Relaxed structures: InBN2

In InBN2, every In atom was replaced by Al or Sc. Each began in the structure of InBN2, and the atoms and the lattice relaxed within its symmetry.

ScBN2 (R3m), held on the lattice of InBN2, relaxed in PBEsol (VASP):
{"group": "R3m", "cell": {"a": 3.05, "c": 15.517}, "sites": [["B", "3a", 0, 0, 0.1182], ["N", "3a", 0, 0, 0.0204], ["N", "3a", 0, 0, 0.4868], ["Sc", "3a", 0, 0, 0.6246]]}
